Relaxed structures from a DFT study of Ru on Y's site in Y2O3 (Ia-3)

They can include metastable forms and reference structures, such as a clean host or a free molecule. Learned potentials proposed many of the starting structures, and made any amorphous part.

A periodic cell (O48RuY31, charge +5), relaxed in r2SCAN:
80
Lattice="0 0 -10.6087 0 10.6087 0 10.6087 0 0" pbc="T T T"
Y 7.985 7.63 -10.607
O 6.791 3.928 -9.544
O 1.502 6.787 -9.522
O 9.23 9.237 -9.544
O 3.466 1.193 -9.274
O 9.562 1.49 -9.242
O 1.03 3.879 -9.247
O 6.307 6.849 -9.241
O 6.645 1.054 -9.114
O 3.924 4.163 -9.105
O 9.222 6.366 -9.089
O 4.194 9.396 -9.038
O 1.627 9.763 -8.903
Y 5.368 2.687 -8.283
Y 10.576 7.897 -8.241
Ru 3.011 0.005 -7.956
Y 2.316 5.304 -7.959
Y 7.622 5.3 -7.956
Y 8.322 10.607 -7.954
Y 10.568 2.71 -7.67
Y 5.361 7.917 -7.632
O 1.624 0.861 -7.03
O 4.196 1.205 -6.873
O 9.222 4.245 -6.817
O 3.921 6.441 -6.802
O 6.64 9.546 -6.796
O 6.307 3.757 -6.668
O 1.03 6.723 -6.662
O 9.562 9.111 -6.667
O 3.439 9.41 -6.649
O 9.229 1.366 -6.363
O 1.503 3.819 -6.394
O 6.789 6.678 -6.369
Y 2.698 2.298 -5.292
Y 7.985 2.974 -5.305
Y 5.314 5.315 -5.29
Y 10.601 5.254 -5.286
Y 2.581 7.543 -5.271
Y 7.982 8.258 -5.293
Y 10.59 10.553 -5.261
Y 5.415 0 -5.245
O 6.817 1.345 -4.287
O 3.809 3.899 -4.288
O 9.144 6.667 -4.258
O 1.553 9.227 -4.267
O 1.1 1.497 -3.993
O 3.969 1.023 -3.875
O 9.556 3.788 -3.926
O 4.252 6.809 -3.93
O 6.367 9.115 -3.925
O 6.679 4.253 -3.826
O 1.393 6.332 -3.817
O 9.276 9.559 -3.808
Y 5.324 2.664 -2.99
Y 0.016 7.934 -2.958
Y 2.359 10.605 -2.653
Y 3.021 5.304 -2.648
Y 8.292 5.303 -2.648
Y 7.663 10.605 -2.647
Y 0.011 2.671 -2.342
Y 5.319 7.942 -2.311
O 9.277 1.045 -1.493
O 1.394 4.273 -1.484
O 6.678 6.354 -1.474
O 6.364 1.489 -1.376
O 4.254 3.796 -1.372
O 9.559 6.821 -1.376
O 3.968 9.584 -1.429
O 1.101 9.114 -1.313
O 1.554 1.379 -1.039
O 9.143 3.938 -1.043
O 3.81 6.707 -1.012
O 6.816 9.258 -1.014
Y 5.413 10.606 -0.054
Y 10.596 0.05 -0.037
Y 7.983 2.344 -0.011
Y 2.583 3.062 -0.031
Y 5.31 5.291 -0.011
Y 10.6 5.346 -0.014
Y 2.695 8.309 -0.007

A periodic cell (O48RuY31, charge +4, atomic moments summing to 1 μB), relaxed in r2SCAN:
80
Lattice="0 0 -10.6087 0 10.6087 0 10.6087 0 0" pbc="T T T"
O 9.211 9.238 -9.551
O 6.785 3.932 -9.543
O 1.489 6.771 -9.528
O 3.43 1.187 -9.261
O 1.019 3.875 -9.251
O 9.549 1.499 -9.246
O 6.312 6.838 -9.246
O 6.639 1.059 -9.12
O 3.914 4.157 -9.11
O 9.218 6.366 -9.094
O 4.205 9.34 -9.098
O 1.61 9.738 -8.921
Y 5.353 2.678 -8.259
Y 10.569 7.903 -8.251
Ru 2.969 0.005 -7.958
Y 8.313 0.001 -7.959
Y 2.308 5.304 -7.959
Y 7.613 5.305 -7.957
Y 10.568 2.707 -7.668
Y 5.351 7.931 -7.66
O 1.61 0.879 -6.997
O 4.203 1.267 -6.822
O 9.218 4.243 -6.822
O 3.913 6.45 -6.807
O 6.638 9.551 -6.799
O 6.313 3.77 -6.671
O 1.018 6.733 -6.667
O 9.549 9.11 -6.672
O 3.421 9.415 -6.668
O 9.212 1.371 -6.366
O 1.489 3.839 -6.389
O 6.784 6.676 -6.372
Y 5.407 0.034 -5.266
Y 2.693 2.304 -5.298
Y 7.978 2.986 -5.305
Y 5.308 5.321 -5.296
Y 10.59 5.265 -5.293
Y 2.566 7.545 -5.27
Y 7.961 8.263 -5.302
Y 10.582 10.552 -5.267
O 6.812 1.36 -4.287
O 3.81 3.911 -4.285
O 9.132 6.673 -4.256
O 1.536 9.225 -4.263
O 1.082 1.489 -3.991
O 3.962 1.033 -3.86
O 9.552 3.793 -3.931
O 4.239 6.809 -3.935
O 6.353 9.124 -3.93
O 6.676 4.255 -3.828
O 1.379 6.335 -3.819
O 9.261 9.563 -3.812
Y 5.312 2.669 -2.99
Y 0 7.939 -2.962
Y 2.349 -0.001 -2.655
Y 3.008 5.304 -2.654
Y 8.287 5.305 -2.654
Y 7.641 10.607 -2.653
Y 0 2.67 -2.346
Y 5.311 7.939 -2.319
O 9.261 1.046 -1.498
O 1.38 4.274 -1.488
O 6.676 6.353 -1.479
O 3.962 9.575 -1.452
O 6.353 1.485 -1.38
O 4.24 3.8 -1.373
O 9.553 6.817 -1.377
O 1.084 9.122 -1.318
O 9.131 3.936 -1.053
O 1.536 1.385 -1.047
O 3.81 6.698 -1.024
O 6.812 9.248 -1.022
Y 10.583 0.056 -0.04
Y 7.961 2.344 -0.008
Y 2.566 3.062 -0.04
Y 5.308 5.29 -0.013
Y 10.591 5.343 -0.015
Y 7.978 7.622 -0.003
Y 2.695 8.307 -0.008
Y 5.405 10.575 -0.042

A periodic cell (O48RuY31, charge -5), relaxed in r2SCAN:
80
Lattice="0 0 -10.6087 0 10.6087 0 10.6087 0 0" pbc="T T T"
Y 5.277 5.34 -10.586
Y 10.574 5.325 -10.6
Y 7.932 7.619 -10.551
Y 2.729 8.385 -10.381
O 4.014 1.574 -9.843
O 1.431 6.671 -9.698
O 6.787 3.927 -9.583
O 9.099 9.243 -9.577
O 4.687 8.978 -9.491
O 9.555 1.518 -9.257
O 1.026 3.83 -9.245
O 6.35 6.735 -9.19
O 1.323 9.732 -9.215
O 6.723 1.071 -9.117
O 3.892 4.315 -9.124
O 9.195 6.297 -9.14
Y 5.25 2.621 -8.327
Y 0.181 8.067 -8.21
Y 2.272 5.395 -7.981
Y 8.288 10.597 -7.962
Y 7.593 5.322 -7.937
Y 0.022 2.639 -7.619
Y 5.113 8.002 -7.615
Ru 2.541 9.427 -7.563
O 1.359 1.2 -6.786
O 9.217 4.229 -6.781
O 6.668 9.594 -6.822
O 6.387 3.844 -6.694
O 3.903 6.158 -6.712
O 0.826 6.587 -6.703
O 9.461 9.077 -6.703
O 4.455 1.722 -6.523
O 9.112 1.345 -6.377
O 1.508 3.941 -6.342
O 6.773 6.687 -6.317
O 3.999 9.109 -5.992
Y 2.515 7.638 -5.47
Y 0.23 10.45 -5.516
Y 5.301 0.048 -5.355
Y 2.67 2.284 -5.377
Y 7.943 2.96 -5.342
Y 10.593 5.231 -5.275
Y 5.287 5.311 -5.279
Y 7.917 8.309 -5.314
O 6.817 1.392 -4.249
O 3.782 3.934 -4.22
O 9.072 6.654 -4.247
O 1.492 9.172 -4.138
O 1.056 1.446 -3.938
O 9.513 3.755 -3.914
O 4.3 6.775 -3.868
O 6.368 9.139 -3.914
O 3.925 1.047 -3.778
O 6.681 4.234 -3.791
O 1.319 6.316 -3.798
O 9.257 9.536 -3.843
Y 5.28 2.651 -3
Y 10.599 7.962 -2.971
Y 7.659 0 -2.7
Y 2.997 5.361 -2.656
Y 8.273 5.3 -2.648
Y 2.298 10.587 -2.64
Y 0.02 2.625 -2.346
Y 5.279 7.995 -2.293
O 9.241 1.069 -1.526
O 1.355 4.266 -1.533
O 6.668 6.35 -1.481
O 3.933 9.608 -1.508
O 6.416 1.533 -1.429
O 4.264 3.863 -1.399
O 9.512 6.8 -1.372
O 1.022 9.114 -1.363
O 1.485 1.403 -1.064
O 9.101 3.921 -1.069
O 6.881 9.243 -1.113
O 3.801 6.714 -1.014
Y 5.327 0.047 -0.013
Y 7.958 2.32 -0.008
Y 2.654 3.019 -0.012
Y 0.003 10.602 -0.015

A periodic cell (O48RuY31, charge -4, atomic moments summing to 1 μB), relaxed in r2SCAN:
80
Lattice="0 0 -10.6087 0 10.6087 0 10.6087 0 0" pbc="T T T"
Y 7.932 7.636 -10.579
Y 5.297 10.553 -10.572
Y 2.512 2.969 -10.486
Y 2.663 8.335 -10.541
Y 0.185 0.142 -10.44
O 3.939 1.451 -9.811
O 6.758 3.911 -9.584
O 1.493 6.685 -9.581
O 9.103 9.258 -9.545
O 4.45 8.895 -9.392
O 9.448 1.54 -9.226
O 0.873 4 -9.232
O 3.891 4.354 -9.15
O 6.374 6.753 -9.218
O 6.659 1.022 -9.1
O 9.216 6.374 -9.137
O 1.353 9.443 -9.095
Ru 2.418 0.965 -8.485
Y 5.188 2.6 -8.291
Y 0.006 7.973 -8.295
Y 8.289 0.01 -7.958
Y 2.263 5.275 -7.954
Y 7.601 5.291 -7.974
Y 0.149 2.553 -7.71
Y 5.252 7.995 -7.587
O 9.221 4.289 -6.795
O 3.895 6.301 -6.799
O 6.722 9.547 -6.801
O 1.326 0.888 -6.727
O 6.367 3.872 -6.728
O 1.021 6.78 -6.673
O 9.551 9.095 -6.665
O 4.684 1.69 -6.404
O 9.106 1.366 -6.349
O 1.475 3.921 -6.292
O 6.786 6.68 -6.333
O 4.009 9.051 -6.079
Y 2.726 2.21 -5.504
Y 7.939 2.986 -5.361
Y 5.276 5.267 -5.331
Y 10.595 5.269 -5.321
Y 2.659 7.594 -5.297
Y 7.955 8.285 -5.298
Y 5.33 10.573 -5.301
Y 10.602 10.603 -5.298
O 3.786 3.89 -4.288
O 9.112 6.676 -4.255
O 6.879 1.364 -4.196
O 1.476 9.2 -4.249
O 1.028 1.494 -3.969
O 9.518 3.808 -3.943
O 4.261 6.737 -3.906
O 6.407 9.076 -3.881
O 3.926 1.001 -3.803
O 6.66 4.252 -3.829
O 1.359 6.329 -3.781
O 9.239 9.539 -3.785
Y 5.275 2.613 -3.016
Y 0.014 7.972 -2.969
Y 2.295 0.01 -2.677
Y 8.265 5.309 -2.669
Y 2.992 5.248 -2.646
Y 7.648 10.602 -2.611
Y 10.593 2.647 -2.347
Y 5.277 7.948 -2.305
O 9.247 1.076 -1.475
O 1.319 4.282 -1.505
O 6.663 6.35 -1.502
O 3.919 9.564 -1.526
O 6.349 1.467 -1.388
O 4.275 3.809 -1.411
O 9.504 6.843 -1.399
O 1.047 9.156 -1.366
O 1.49 1.433 -1.186
O 9.068 3.955 -1.066
O 3.774 6.669 -1.065
O 6.805 9.211 -1.053
Y 7.913 2.308 -0.007
Y 5.265 5.293 0
Y 10.582 5.371 -0.037

A periodic cell (O48RuY31, charge -3, atomic moments summing to 2 μB), relaxed in r2SCAN:
80
Lattice="0 0 -10.6087 0 10.6087 0 10.6087 0 0" pbc="T T T"
Y 2.595 2.929 -10.557
Y 0.002 5.32 -10.607
Y 5.271 5.291 -10.603
Y 7.936 7.583 -10.606
Y 5.34 10.59 -10.602
O 3.912 1.399 -9.566
O 6.777 3.937 -9.59
O 1.481 6.702 -9.566
Ru 0.277 0.428 -9.483
O 9.417 1.782 -9.264
O 8.812 9.033 -9.332
O 1.042 3.891 -9.198
O 6.314 6.763 -9.225
O 4.296 9.138 -9.213
O 6.697 1.055 -9.139
O 3.932 4.27 -9.081
O 9.22 6.284 -9.12
O 1.45 9.467 -9.013
Y 5.339 2.654 -8.317
Y 10.529 7.996 -8.314
Y 8.345 0.034 -7.991
Y 3.009 0.074 -7.976
Y 2.292 5.329 -7.969
Y 7.621 5.273 -7.966
Y 0.091 2.579 -7.608
Y 5.329 7.981 -7.614
O 9.226 4.269 -6.778
O 3.94 6.356 -6.799
O 6.694 9.583 -6.781
O 4.296 1.524 -6.678
O 6.359 3.81 -6.67
O 1.028 6.798 -6.697
O 1.488 1.015 -6.635
O 9.562 9.061 -6.603
O 9.149 1.396 -6.304
O 1.533 3.929 -6.334
O 6.801 6.673 -6.349
O 3.829 9.232 -6.35
Y 5.306 0.002 -5.314
Y 2.655 2.294 -5.254
Y 7.991 2.996 -5.289
Y 0.001 5.294 -5.324
Y 5.306 5.303 -5.299
Y 2.642 7.615 -5.329
Y 7.954 8.299 -5.297
Y 0.007 10.593 -5.303
O 6.779 1.382 -4.28
O 9.105 6.66 -4.285
O 1.476 9.206 -4.333
O 3.816 3.945 -4.238
O 1.012 1.481 -3.947
O 9.591 3.83 -3.924
O 4.259 6.804 -3.929
O 6.32 9.102 -3.942
O 3.926 1.019 -3.824
O 6.682 4.252 -3.802
O 1.388 6.324 -3.845
O 9.217 9.541 -3.791
Y 5.27 2.636 -2.991
Y 0.018 7.955 -2.995
Y 7.618 0.009 -2.657
Y 8.315 5.308 -2.656
Y 2.986 5.316 -2.619
Y 2.291 10.561 -2.621
Y 0.035 2.612 -2.288
Y 5.303 7.963 -2.304
O 9.075 1.262 -1.72
O 1.383 4.327 -1.459
O 6.648 6.314 -1.519
O 1.256 8.895 -1.527
O 3.983 9.578 -1.486
O 6.268 1.467 -1.401
O 4.259 3.817 -1.37
O 9.545 6.812 -1.392
O 1.73 1.524 -1.297
O 6.814 9.205 -1.069
O 9.111 3.996 -1.043
O 3.817 6.692 -1.027
Y 7.941 2.336 -0.107
Y 2.631 8.318 -0.003

A periodic cell (O48RuY31, charge -3, atomic moments summing to 1.9 μB), relaxed in r2SCAN:
80
Lattice="0 0 -10.6087 0 10.6087 0 10.6087 0 0" pbc="T T T"
Y 5.314 0.012 -10.584
Y 0.017 5.307 -10.6
Y 5.343 5.325 -10.606
Y 2.625 8.338 -10.563
O 6.81 3.93 -9.572
O 1.511 6.645 -9.567
O 3.807 1.403 -9.53
O 9.002 9.109 -9.368
O 1.079 3.811 -9.218
O 6.379 6.803 -9.228
O 4.345 9.143 -9.202
O 6.631 1.063 -9.057
O 9.451 1.651 -9.14
O 3.966 4.295 -9.103
O 9.248 6.31 -9.131
O 1.532 9.377 -8.894
Y 5.323 2.663 -8.292
Y 0.019 7.984 -8.291
Y 8.33 0.06 -7.997
Y 2.33 5.309 -7.966
Y 7.641 5.301 -7.981
Y 3.014 10.598 -7.944
Y 0.015 2.651 -7.622
Y 5.35 7.976 -7.613
O 1.409 1.066 -6.801
O 9.25 4.277 -6.788
O 3.956 6.351 -6.798
O 6.716 9.579 -6.781
O 4.302 1.512 -6.651
O 6.374 3.818 -6.668
O 1.062 6.782 -6.684
O 9.596 9.126 -6.652
O 9.144 1.4 -6.308
O 1.53 3.945 -6.336
O 6.825 6.684 -6.347
O 3.87 9.229 -6.318
Y 0.011 0.011 -5.304
Y 5.352 0.007 -5.277
Y 2.672 2.304 -5.301
Y 7.99 2.993 -5.274
Y 0.016 5.32 -5.306
Y 5.334 5.311 -5.298
Y 2.652 7.63 -5.321
Y 7.989 8.324 -5.301
O 3.831 3.935 -4.255
O 9.118 6.677 -4.279
O 1.491 9.236 -4.322
O 6.815 1.386 -4.25
O 1.062 1.508 -3.983
O 9.604 3.844 -3.935
O 4.265 6.804 -3.942
O 6.362 9.093 -3.914
O 3.943 1.028 -3.818
O 6.698 4.258 -3.802
O 1.403 6.345 -3.831
O 9.237 9.566 -3.841
Y 5.315 2.624 -2.989
Y 0.007 7.992 -2.97
Y 3.024 5.34 -2.633
Y 8.332 5.303 -2.647
Y 2.295 10.593 -2.598
Y 7.67 10.536 -2.537
Y 0.113 2.689 -2.326
Y 5.277 7.975 -2.286
O 9.218 1.288 -1.784
O 1.428 4.358 -1.467
O 6.694 6.334 -1.522
O 1.264 8.915 -1.505
O 3.949 9.61 -1.465
O 6.323 1.476 -1.377
O 4.307 3.842 -1.381
O 9.587 6.762 -1.402
O 1.707 1.535 -1.235
O 9.152 3.965 -1.039
O 3.841 6.698 -1.016
O 6.654 9.146 -1.01
Ru 9.618 10.501 -0.247
Y 8.015 7.661 -0.058
Y 8.013 2.286 -0.047
Y 2.676 3.001 -0.01

A periodic cell (O96RuY63, charge -1), relaxed in r2SCAN:
160
Lattice="-10.6087 -10.6087 0 -10.6087 0 -10.6087 0 -10.6087 -10.6087" pbc="T T T"
O -12.089 -11.981 -20.197
O -14.864 -14.41 -19.843
O -17.286 -16.952 -19.713
Y -13.598 -15.906 -18.573
Y -12.865 -10.615 -18.615
Y -15.908 -13.257 -18.219
Y -10.595 -7.983 -18.249
O -17.287 -14.866 -17.398
O -14.527 -11.65 -17.412
O -9.221 -9.56 -17.381
O -16.952 -19.714 -17.286
O -14.865 -17.398 -17.287
O -11.639 -12.101 -17.292
O -19.714 -17.287 -16.951
O -14.414 -14.532 -16.959
O -12.089 -9.23 -16.957
Y -13.256 -18.22 -15.907
Y -15.907 -15.907 -15.907
Y -18.573 -13.599 -15.905
Y -13.257 -12.907 -15.922
Y -10.606 -10.607 -15.916
Y -7.952 -8.297 -15.908
O -14.41 -19.843 -14.864
O -17.398 -17.288 -14.865
O -12.101 -14.534 -14.87
O -9.114 -11.989 -14.865
O -14.418 -9.233 -14.869
O -11.649 -17.413 -14.526
O -16.959 -14.414 -14.531
O -14.87 -12.102 -14.533
O -9.562 -9.116 -14.526
O -11.649 -6.803 -14.536
O -14.531 -16.959 -14.414
O -19.843 -14.865 -14.409
O -9.233 -14.87 -14.418
O -11.986 -11.65 -14.418
O -6.681 -9.569 -14.414
Y -15.905 -18.573 -13.598
Y -10.611 -13.261 -13.607
Y -18.219 -15.908 -13.256
Y -12.907 -15.923 -13.256
Y -13.607 -10.611 -13.261
Y -8.303 -10.61 -13.259
Y -12.92 -5.309 -13.265
Y -2.968 -10.623 -13.234
Y -10.615 -18.616 -12.865
Y -15.922 -13.257 -12.906
Y -5.309 -13.266 -12.92
Y -10.607 -7.958 -12.914
O -11.981 -20.198 -12.088
O -9.23 -16.958 -12.089
O -14.534 -14.87 -12.101
O -6.691 -11.656 -12.101
O -17.292 -11.639 -12.1
O -11.985 -9.57 -12.102
O -9.229 -6.352 -12.102
O -11.649 -14.419 -11.986
O -20.197 -12.089 -11.981
O -9.57 -12.103 -11.985
O -14.865 -9.114 -11.988
O -4.26 -9.128 -11.986
O -6.348 -6.799 -11.984
O -11.657 -3.836 -11.996
O -3.836 -11.997 -11.657
O -12.102 -6.691 -11.655
O -12.1 -17.292 -11.639
O -17.413 -14.527 -11.649
O -6.802 -14.536 -11.648
O -14.419 -11.987 -11.649
O -9.114 -9.232 -11.646
Y -7.982 -18.25 -10.595
Y -10.606 -15.917 -10.605
Y -13.261 -13.607 -10.61
Y -18.615 -12.865 -10.614
Y -7.958 -12.915 -10.607
Y -15.916 -10.606 -10.606
Y -10.608 -10.609 -10.608
Y -5.301 -10.611 -10.611
Y -2.601 -8.353 -10.602
Y -13.259 -8.303 -10.61
Y -7.956 -7.61 -10.606
Y -10.611 -5.301 -10.611
Y -5.304 -5.304 -10.608
Y -13.235 -2.968 -10.622
O -9.115 -14.526 -9.561
O -12.103 -11.986 -9.57
O -17.381 -9.221 -9.559
O -6.798 -9.231 -9.567
O -14.415 -6.682 -9.568
O -3.804 -6.691 -9.568
O -9.117 -3.925 -9.578
O -9.56 -17.382 -9.22
O -14.869 -14.419 -9.233
O -16.957 -12.09 -9.23
O -6.352 -12.103 -9.228
O -11.647 -9.115 -9.231
O -1.018 -9.13 -9.237
O -9.567 -6.799 -9.23
O -11.988 -14.865 -9.114
O -9.232 -11.647 -9.114
O -14.526 -9.562 -9.115
O -3.925 -9.579 -9.116
O -6.683 -6.347 -9.115
O -11.987 -4.26 -9.127
O -9.237 -1.019 -9.129
Y -10.602 -2.602 -8.352
Y -10.61 -13.259 -8.302
Y -15.908 -7.952 -8.297
Y -5.294 -7.961 -8.31
Y -8.297 -15.909 -7.952
Y -18.25 -10.595 -7.982
Y -12.914 -10.607 -7.958
Y -7.61 -10.606 -7.956
Y -8.31 -5.295 -7.96
Y -2.998 -5.31 -7.961
Y -10.606 -7.957 -7.609
Y -5.312 -2.644 -7.618
O -14.536 -11.649 -6.802
O -9.231 -9.568 -6.798
O -1.374 -6.353 -6.807
O -11.984 -6.348 -6.798
O -6.686 -4.258 -6.802
O -9.568 -14.415 -6.681
O -11.655 -12.102 -6.691
O -6.347 -9.116 -6.683
O -4.258 -6.803 -6.686
O -9.568 -3.805 -6.69
O -12.103 -9.229 -6.351
O -3.819 -3.93 -6.352
O -6.807 -1.374 -6.352
O -6.799 -11.985 -6.348
O -9.116 -6.684 -6.346
Y -13.265 -12.921 -5.308
Y -10.611 -10.612 -5.301
Y -5.304 -10.609 -5.304
Y -7.96 -8.311 -5.294
Y -2.644 -7.619 -5.311
Y -10.609 -5.305 -5.304
Y -5.31 -5.31 -5.31
Y 0 -5.305 -5.304
Y -7.961 -2.998 -5.31
Y -5.304 0 -5.304
O -9.127 -11.987 -4.26
O -6.803 -6.686 -4.258
O -1.504 -3.931 -4.265
O -9.578 -9.117 -3.924
O -6.352 -3.819 -3.929
O -4.266 -1.504 -3.931
O -11.996 -11.658 -3.835
O -6.69 -9.568 -3.804
O -3.93 -6.353 -3.819
Y -10.622 -13.235 -2.967
Y -5.31 -7.962 -2.997
Y -8.352 -10.602 -2.601
Y -7.619 -5.312 -2.644
O -3.931 -4.266 -1.503
O -6.353 -6.808 -1.373
O -9.13 -9.237 -1.018
Y -5.304 -5.304 0.001
Ru 0 0 0

A periodic cell (O96RuY63, charge +1, atomic moments summing to 2 μB), relaxed in r2SCAN:
160
Lattice="-10.6087 -10.6087 0 -10.6087 0 -10.6087 0 -10.6087 -10.6087" pbc="T T T"
O -11.982 -11.907 -20.314
O -14.859 -14.405 -19.847
O -17.3 -16.963 -19.725
Y -13.601 -15.901 -18.566
Y -12.881 -10.628 -18.583
Y -15.916 -13.259 -18.222
Y -10.581 -7.97 -18.234
O -17.294 -14.866 -17.403
O -14.522 -11.652 -17.422
O -9.229 -9.576 -17.398
O -16.964 -19.727 -17.304
O -14.864 -17.405 -17.296
O -11.65 -12.106 -17.331
O -19.726 -17.303 -16.961
O -14.423 -14.535 -16.96
O -12.106 -9.234 -17.009
Y -13.256 -18.224 -15.915
Y -15.914 -15.917 -15.916
Y -18.566 -13.602 -15.901
Y -13.264 -12.92 -15.92
Y -10.611 -10.611 -15.91
Y -7.952 -8.302 -15.903
O -14.401 -19.85 -14.857
O -17.4 -17.298 -14.865
O -12.109 -14.544 -14.872
O -9.125 -11.986 -14.872
O -14.415 -9.234 -14.874
O -11.645 -17.427 -14.52
O -16.959 -14.426 -14.533
O -14.872 -12.108 -14.541
O -9.571 -9.12 -14.537
O -11.652 -6.801 -14.54
O -14.531 -16.962 -14.425
O -19.848 -14.859 -14.403
O -9.235 -14.875 -14.415
O -11.992 -11.655 -14.434
O -6.675 -9.567 -14.414
Y -15.896 -18.568 -13.599
Y -10.613 -13.265 -13.608
Y -18.223 -15.918 -13.261
Y -12.918 -15.926 -13.263
Y -13.608 -10.613 -13.264
Y -8.305 -10.61 -13.258
Y -2.987 -10.646 -13.251
Y -12.917 -5.312 -13.266
Y -10.623 -18.588 -12.879
Y -15.919 -13.264 -12.921
Y -5.316 -13.267 -12.914
Y -10.609 -7.957 -12.913
O -9.235 -17.018 -12.11
O -14.54 -14.875 -12.108
O -17.327 -11.651 -12.108
O -6.682 -11.645 -12.096
O -11.989 -9.568 -12.105
O -9.232 -6.342 -12.092
O -11.652 -14.441 -11.992
O -9.57 -12.105 -11.988
O -14.874 -9.125 -11.986
O -4.187 -9.114 -11.983
O -6.342 -6.805 -11.982
O -11.648 -3.821 -11.99
O -11.876 -20.363 -11.939
O -20.311 -11.976 -11.913
O -12.1 -17.343 -11.652
O -17.426 -14.521 -11.651
O -6.803 -14.54 -11.651
O -14.434 -11.993 -11.654
O -3.824 -11.989 -11.646
O -9.114 -9.227 -11.649
O -12.097 -6.68 -11.646
Y -7.968 -18.234 -10.579
Y -10.61 -15.913 -10.608
Y -13.262 -13.609 -10.614
Y -18.59 -12.882 -10.642
Y -7.96 -12.913 -10.607
Y -15.911 -10.611 -10.612
Y -10.609 -10.609 -10.609
Y -5.307 -10.607 -10.606
Y -13.258 -8.304 -10.61
Y -2.628 -8.336 -10.575
Y -7.956 -7.608 -10.604
Y -10.608 -5.304 -10.61
Y -5.305 -5.304 -10.609
Y -13.25 -2.983 -10.638
O -9.12 -14.538 -9.572
O -12.104 -11.99 -9.568
O -17.394 -9.229 -9.572
O -6.784 -9.225 -9.564
O -14.415 -6.677 -9.567
O -3.792 -6.696 -9.567
O -9.117 -3.874 -9.565
O -0.906 -9.242 -9.305
O -9.341 -0.856 -9.278
O -9.57 -17.396 -9.228
O -14.876 -14.412 -9.235
O -17.031 -12.104 -9.234
O -6.344 -12.093 -9.232
O -11.648 -9.113 -9.229
O -9.566 -6.777 -9.226
O -11.986 -14.875 -9.125
O -9.229 -11.649 -9.112
O -14.536 -9.573 -9.121
O -3.891 -9.566 -9.11
O -6.678 -6.342 -9.11
O -11.983 -4.2 -9.108
Y -10.609 -13.26 -8.304
Y -15.902 -7.951 -8.303
Y -5.299 -7.953 -8.297
Y -10.596 -2.63 -8.339
Y -8.301 -15.906 -7.951
Y -18.231 -10.571 -7.966
Y -12.913 -10.608 -7.959
Y -7.61 -10.605 -7.954
Y -8.3 -5.292 -7.955
Y -2.995 -5.3 -7.956
Y -10.605 -7.953 -7.61
Y -5.322 -2.65 -7.619
O -14.543 -11.651 -6.803
O -9.226 -9.562 -6.783
O -1.37 -6.359 -6.814
O -11.983 -6.343 -6.802
O -6.687 -4.255 -6.792
O -9.566 -14.417 -6.678
O -11.646 -12.098 -6.681
O -6.346 -9.11 -6.676
O -4.259 -6.791 -6.684
O -9.572 -3.79 -6.698
O -3.818 -3.92 -6.353
O -6.816 -1.367 -6.36
O -6.803 -11.983 -6.343
O -12.093 -9.231 -6.346
O -9.109 -6.673 -6.346
Y -13.266 -12.916 -5.315
Y -10.607 -10.606 -5.307
Y -5.305 -10.609 -5.304
Y -7.954 -8.297 -5.297
Y -2.651 -7.615 -5.316
Y -10.609 -5.304 -5.304
Y -5.304 -5.301 -5.302
Y 0 -5.304 -5.304
Y -7.961 -2.993 -5.302
Y -5.304 0 -5.304
O -6.795 -6.683 -4.257
O -1.492 -3.915 -4.256
O -9.112 -11.984 -4.208
O -9.568 -9.112 -3.887
O -6.354 -3.812 -3.922
O -4.254 -1.49 -3.913
O -11.988 -11.642 -3.819
O -6.696 -9.565 -3.796
O -3.924 -6.351 -3.815
Y -10.637 -13.248 -2.984
Y -5.302 -7.958 -2.995
Y -7.617 -5.316 -2.651
Y -8.336 -10.59 -2.635
O -3.918 -4.254 -1.492
O -6.359 -6.813 -1.37
O -9.236 -9.311 -0.903
Y -5.305 -5.304 0
Ru 0.001 -0.001 0
